Relaxed structures: InGa6Sb7

One point defect at a time was put into InGa6Sb7: Sb vacancy (site 2 of 4); Sb vacancy (site 4 of 4); Sb interstitial. The perfect cell has 28 atoms. Its lattice was held, and the atoms relaxed.

InGa6Sb7 (P1), relaxed in r2SCAN:
28
Lattice="6.9201 -3.0961 -0.0009 5.5348 3.0961 9.6894 -1.3853 -6.1923 9.6904" pbc="T T T"
Sb 0.709 -1.623 2.178
Ga 1.404 -0.007 4.168
Sb 6.229 -1.597 4.844
Ga 4.129 -3.103 5.521
Sb 2.081 -1.545 6.232
Ga 0.014 -3.1 6.859
Ga 6.934 -0.003 6.858
Sb 4.829 -4.72 7.511
Sb 4.829 1.473 7.511
Ga 2.756 -6.184 8.29
Ga 9.676 -3.087 8.289
Sb 0.775 -4.55 8.952
Sb 7.695 -1.453 8.951
In 5.533 -9.283 9.689
In 5.533 -3.091 9.689
Sb 3.377 -7.645 10.428
Sb 3.377 -1.453 10.428
Ga 8.312 -6.184 11.089
Ga 8.312 0.009 11.089
Sb 6.243 -4.719 11.867
Ga 4.134 -6.195 12.521
Ga 11.054 -3.099 12.52
Sb 2.071 -4.641 13.147
Sb 8.991 -1.545 13.146
Ga 6.938 -3.103 13.857
Sb 4.843 -1.597 14.535
Ga 9.664 -6.199 15.211
Sb 7.616 -4.641 15.922

A neutral Sb vacancy (site 2 of 4) in InGa6Sb7 (P1), 28-atom cell, relaxed in r2SCAN:
27
Lattice="6.9201 -3.0961 -0.0009 5.5348 3.0961 9.6894 -1.3853 -6.1923 9.6904" pbc="T T T"
Sb 0.683 -1.643 2.171
Ga 8.27 -3.107 4.158
Sb 6.215 -1.534 4.781
Ga 4.128 -3.072 5.507
Sb 2.056 -1.537 6.224
Ga 7.209 0.342 6.541
Ga 6.876 -6.156 6.885
Sb 4.791 -4.671 7.533
Sb 4.881 1.421 7.54
Ga 2.645 -6.173 8.119
Ga 9.627 -3.064 8.274
Sb 7.699 -1.297 8.779
Sb 0.732 -4.513 8.961
In 5.498 -9.258 9.694
In 5.591 -3.016 9.724
Sb 3.265 -7.68 10.331
Sb 3.365 -1.425 10.418
Ga 8.268 -6.113 11.101
Ga 8.267 -0.109 11.13
Sb 6.275 -4.619 12.017
Ga 4.157 -6.196 12.382
Ga 11.014 -3.087 12.539
Sb 2.038 -4.676 13.077
Sb 8.875 -1.688 13.297
Ga 6.963 -3.529 14.55
Sb 4.921 -1.601 14.55
Ga 3.053 -3.34 15.101

A neutral Sb vacancy (site 2 of 4) in InGa6Sb7 (P1), 28-atom cell, relaxed in PBEsol:
27
Lattice="6.8981 -3.0861 -0.0013 5.5167 3.0861 9.655 -1.3814 -6.1723 9.6563" pbc="T T T"
Sb 0.668 -1.615 2.19
Ga 8.227 -3.071 4.191
Sb 6.259 -1.426 4.91
Ga 4.168 -3.067 5.56
Sb 2.059 -1.538 6.222
Ga 6.857 -6.131 6.927
Sb 4.639 -4.812 7.529
Sb 4.95 1.414 7.547
Ga 2.481 -6.519 7.987
Ga 9.629 -3.032 8.249
Sb 7.698 -1.232 8.708
Sb 0.794 -4.587 8.91
In 5.562 -2.995 9.541
In 5.467 -9.181 9.695
Sb 3.225 -7.667 10.39
Sb 3.363 -1.425 10.376
Ga 8.262 -6.147 11.019
Ga 8.211 -0.125 11.12
Sb 6.211 -4.646 11.807
Ga 4.132 -6.191 12.422
Ga 10.978 -3.076 12.494
Sb 2.02 -4.647 13.061
Sb 8.844 -1.674 13.272
Ga 6.832 -3.439 14.168
Sb 4.866 -1.561 14.529
Ga 3.018 -3.322 15.104
Ga 6.076 -5.506 16.205

A neutral Sb vacancy (site 4 of 4) in InGa6Sb7 (P1), 28-atom cell, relaxed in r2SCAN:
27
Lattice="6.9201 -3.0961 -0.0009 5.5348 3.0961 9.6894 -1.3853 -6.1923 9.6904" pbc="T T T"
Sb 0.536 -1.328 2.037
Ga 1.469 -0.024 4.18
Sb 6.3 -1.585 4.898
Ga 4.194 -3.105 5.563
Sb 2.135 -1.56 6.258
Ga 0.109 -3.18 6.921
Ga 6.88 0.153 6.901
Sb 4.84 -4.825 7.52
Sb 4.859 1.734 7.724
Ga 2.877 0.054 8.275
Ga 2.887 -6.508 8.387
Sb 7.721 -1.444 8.889
Sb 0.749 -4.748 9.011
In 5.578 -3.15 9.676
In 4.86 -8.343 9.908
Sb 3.428 -1.474 10.405
Ga 1.48 -3.176 11.032
Ga 7.857 -0.115 11.158
Sb 6.317 -4.819 11.846
Ga 4.284 -6.494 12.32
Ga 11.089 -3.064 12.466
Sb 2.22 -4.817 13.03
Sb 8.989 -1.505 13.143
Ga 6.924 -3.104 13.842
Sb 4.849 -1.576 14.51
Ga 2.812 -3.232 15.145
Sb 7.672 -4.713 15.833

A neutral Sb vacancy (site 4 of 4) in InGa6Sb7 (P1), 28-atom cell, relaxed in PBEsol:
27
Lattice="6.8981 -3.0861 -0.0013 5.5167 3.0861 9.655 -1.3814 -6.1723 9.6563" pbc="T T T"
Sb 0.543 -1.308 1.993
Ga 1.465 -0.031 4.152
Sb 6.275 -1.604 4.898
Ga 4.166 -3.116 5.548
Sb 2.12 -1.561 6.236
Ga 0.094 -3.173 6.906
Ga 6.864 0.165 6.865
Sb 4.799 -4.829 7.512
Sb 4.861 1.753 7.732
Ga 2.882 0.057 8.234
Ga 2.845 -6.503 8.399
Sb 7.701 -1.447 8.835
Sb 0.713 -4.751 8.988
In 5.565 -3.137 9.64
In 4.803 -8.302 9.913
Sb 3.416 -1.472 10.363
Ga 1.473 -3.174 10.987
Ga 7.896 -0.069 11.079
Sb 6.293 -4.812 11.799
Ga 4.261 -6.49 12.283
Ga 4.175 0.038 12.412
Sb 2.217 -4.804 12.988
Sb 8.973 -1.496 13.077
Ga 6.907 -3.083 13.778
Sb 4.835 -1.567 14.454
Ga 2.808 -3.222 15.104
Sb 7.659 -4.681 15.777

A neutral Sb interstitial in InGa6Sb7 (P1), 28-atom cell, relaxed in r2SCAN:
29
Lattice="6.9201 -3.0961 -0.0009 5.5348 3.0961 9.6894 -1.3853 -6.1923 9.6904" pbc="T T T"
Sb 0.72 -1.653 2.14
Ga 1.436 -0.043 4.109
Sb 6.213 -1.722 4.768
Ga 4.12 -3.162 5.489
Sb 2.12 -1.548 6.162
Ga 6.924 -6.096 6.735
Ga 6.969 -0.121 6.685
Sb 4.746 -4.796 7.438
Sb 4.885 1.389 7.409
Ga 2.803 -0.018 8.224
Sb 7.866 -1.351 8.866
Sb 0.551 -4.303 8.983
In 5.709 -3.014 9.417
In 5.498 3.017 9.613
Ga 3.337 -4.914 9.846
Sb 3.491 -1.453 10.34
Sb 3.407 -7.756 10.593
Ga 8.382 -6.067 11.139
Ga 8.311 -0.08 11.164
Sb 6.229 -4.63 11.727
Ga 4.162 -0.032 12.472
Ga 4.226 -6.159 12.577
Sb 2.087 -4.67 13.095
Sb 9.008 -1.627 13.151
Ga 6.909 -3.079 13.734
Sb 4.869 -1.595 14.494
Ga 2.856 -3.183 15.135
Sb 7.618 -4.807 15.588
Sb 7.051 -3.924 18.195

A neutral Sb interstitial in InGa6Sb7 (P1), 28-atom cell, relaxed in PBEsol:
29
Lattice="6.8981 -3.0861 -0.0013 5.5167 3.0861 9.655 -1.3814 -6.1723 9.6563" pbc="T T T"
Sb 0.709 -1.639 2.098
Ga 1.435 -0.059 4.077
Sb 6.187 -1.759 4.769
Ga 4.097 -3.194 5.512
Sb 2.117 -1.543 6.137
Ga 6.975 -0.109 6.627
Ga 6.892 -6.058 6.716
Sb 4.653 -4.879 7.446
Sb 4.897 1.383 7.387
Ga 2.812 -0.024 8.193
Sb 7.873 -1.321 8.815
Sb 0.595 -4.309 8.932
In 5.711 -3.006 9.294
In 5.468 3.053 9.566
Ga 3.345 -4.831 9.954
Sb 3.485 -1.483 10.289
Sb 3.393 -7.702 10.557
Ga 8.308 -6.023 11.104
Ga 8.287 -0.07 11.126
Sb 6.161 -4.588 11.663
Ga 4.154 -0.046 12.408
Ga 4.209 -6.144 12.581
Sb 2.065 -4.644 13.045
Sb 8.993 -1.622 13.097
Ga 6.886 -3.053 13.666
Sb 4.858 -1.577 14.443
Ga 2.862 -3.174 15.084
Sb 7.621 -4.764 15.524
Sb 6.99 -3.963 18.152
